Computed properties of UPtP2 (P4/nmm)

This crystal was modelled from UCoP2 (P4/nmm) by replacing Co by Pt.

Method
Our DFT code relaxed the cell in PBEsol, with our DFT code's soft PAW datasets, plane waves to 420 eV, Gaussian smearing of 0.1 eV. That geometry also served for the hybrid HSE06 (our DFT code).

Computing times, on virtual CPUs of a shared AMD EPYC server
Method | k-points | One run
PBEsol (our DFT code) | 11×11×4 | 2.2 min on 1 CPU
rMS-RPBEl (VASP) | 11×11×4 | not given
r2SCAN (VASP) | 11×11×4 | not given
HSE06 (our DFT code) | 9×9×3 | 95 s on 16 CPUs
One run is the wall time to compute the 8-atom cell from scratch, at fixed geometry with those k-points, plus any analysis of its bands, orbitals and charges, which differs between methods.

The formation energy's elemental references include orthorhombic P. In compounds of U, Np and Pu the orbital moment opposes the spin and is usually the larger, so a spin moment doesn't compare with a measured moment. Several 5f metals to which DFT gives moments, such as δ-Pu and UAl2, really have no magnetic order. Spin-orbit coupling is strong in a 5f shell, and a method leaves it out unless its name or settings say otherwise. PBEsol: Without a Hubbard U, the 5f levels lie too near the Fermi level, and PBEsol's volumes for magnetic 5f compounds are typically 4 to 5% below the measured ones. HSE06: A partly filled 5f shell can settle in one of several states, which need not be the lowest, nor the same in every cell. HSE06 tends to make a metal's bands too wide and its moments too large, so a GGA is often nearer to measurement. Bulk UPtP2 was computed with parallel spins. At its relaxed geometry under PBEsol, the lower of two antiparallel starts ends within 15 meV per magnetic atom, so the true order is left open.

Structure
The crystal is tetragonal (P4/nmm). Its primitive cell in fractional coordinates:
a, b, c = 3.811, 3.811, 9.049 Å; α, β, γ = 90°, 90°, 90°
P 0.5 0.5 0
P 0 0 0
P 0 0.5 0.3029
P 0.5 0 0.6971
Pt 0.5 0.5 0.5
Pt 0 0 0.5
U 0 0.5 0.7725
U 0.5 0 0.2275

Properties
Property | PBEsol | HSE06
Formation energy (eV/atom) | −0.766 | n/a
Spin moment per atom (μB) | 0.16 | 0.46
Volume per atom (Å³) | 16.43 | n/a
Bulk modulus (GPa) | 166 | n/a

It has no band gap in PBEsol, and the states at the Fermi level are mainly U f. It has none in HSE06 either. The hybrid HSE06 in the program VASP has no result, as it failed a test of convergence.

Stability
At 0 K, PBEsol finds no imaginary vibration at the zone centre, though the machine-learned potential PET-OMat-S finds it unstable against strain.